Relaxed structures: In2GaAl2As5

Films of In2GaAl2As5 with (11-20) faces were cut to different thicknesses. Each has the bulk's composition, and bare surfaces. Indices refer to the conventional cell of the ordered crystal (R3m). The in-plane lattice was held at the bulk's, and all atoms relaxed.

In2GaAl2As5 (R3m), relaxed in PBEsol (VASP):
{"group": "R3m", "cell": {"a": 4.129, "c": 50.62}, "sites": [["Al", "3a", 0, 0, 0.3513], ["Al", "3a", 0, 0, 0.5498], ["As", "3a", 0, 0, 0.0031], ["As", "3a", 0, 0, 0.2016], ["As", "3a", 0, 0, 0.4], ["As", "3a", 0, 0, 0.5982], ["As", "3a", 0, 0, 0.7968], ["Ga", "3a", 0, 0, 0.7485], ["In", "3a", 0, 0, 0.1496], ["In", "3a", 0, 0, 0.9511]]}

The (11-20) surface of In2GaAl2As5 (R3m), 4.1 Å film, relaxed in PBEsol (VASP):
20
Lattice="17.0409 0 0 -1.0006 7.0819 0 0 0 15.0648" pbc="T T F"
As 9.803 4.889 6.114
As 2.769 6.225 6.115
As 6.588 1.923 6.316
As -0.448 3.277 6.322
As 13.654 0.563 6.361
Ga 11.896 5.482 7.204
Al 4.841 6.864 7.243
Al 15.809 1.189 7.324
In 8.908 2.714 7.252
In 1.872 4.055 7.264
Al 15.308 4.73 7.741
In 2.372 0.514 7.801
Al 5.341 3.323 7.822
In 8.408 6.255 7.812
Ga 12.396 1.941 7.861
As 13.154 4.104 8.704
As 6.088 5.464 8.749
As -0.948 6.818 8.743
As 3.269 2.684 8.95
As 10.303 1.348 8.95

The (11-20) surface of In2GaAl2As5 (R3m), 6.2 Å film, relaxed in PBEsol (VASP):
30
Lattice="17.0409 0 0 -1.0006 7.0819 0 0 0 17.1296" pbc="T T F"
As 9.653 5.068 6.143
As 2.593 6.453 6.143
As 13.529 0.703 6.345
As 6.407 2.095 6.332
As 16.343 3.496 6.334
In 8.923 2.652 6.801
In 1.822 4.052 6.796
Ga 11.912 5.49 6.931
Al 15.823 1.205 6.993
Al 4.851 6.88 6.955
In 2.711 0.147 8.565
As 10.334 1.314 8.565
Ga 12.798 1.601 8.565
As 3.235 2.72 8.565
Al 5.704 2.953 8.565
As 13.142 4.099 8.565
Al 15.626 4.371 8.565
As 6.087 5.458 8.565
In 8.753 5.832 8.565
As -0.949 6.859 8.565
Al 15.823 1.205 10.136
Ga 11.912 5.49 10.199
Al 4.851 6.88 10.175
In 8.923 2.652 10.329
In 1.822 4.052 10.333
As 13.529 0.703 10.785
As 6.407 2.095 10.798
As 16.343 3.496 10.796
As 9.653 5.068 10.987
As 2.593 6.453 10.987

The (11-20) surface of In2GaAl2As5 (R3m), 8.3 Å film, relaxed in PBEsol (VASP):
40
Lattice="17.0409 0 0 -1.0006 7.0819 0 0 0 19.1944" pbc="T T F"
As 9.706 5.045 6.054
As 2.595 6.437 6.058
As 6.404 2.1 6.34
As 16.37 3.485 6.34
As 13.499 0.713 6.387
In 8.886 2.722 6.914
In 1.81 4.106 6.924
Ga 11.884 5.518 7.04
Al 15.75 1.26 7.146
Al 4.775 6.924 7.052
In 2.591 0.235 8.347
In 8.656 5.928 8.325
Ga 12.675 1.687 8.501
Al 5.647 3.046 8.481
Al 15.586 4.449 8.465
As 3.202 2.757 8.648
As 13.124 4.146 8.632
As 6.04 5.522 8.61
As 16.023 6.911 8.648
As 10.243 1.369 8.657
As 16.523 3.37 10.546
As 9.742 4.91 10.538
As 2.702 6.298 10.546
As 13.625 0.605 10.563
As 6.54 1.981 10.584
Al 16.086 0.908 10.729
Ga 12.175 5.228 10.694
Al 5.146 6.587 10.713
In 2.091 3.776 10.847
In 9.157 2.387 10.869
Al 15.249 4.801 12.049
Al 5.275 3.384 12.142
Ga 12.384 1.977 12.155
In 2.31 0.565 12.27
In 8.386 6.263 12.28
As 12.999 4.254 12.807
As 5.903 5.641 12.854
As 15.869 7.026 12.855
As 10.206 1.504 13.14
As 3.095 2.896 13.136
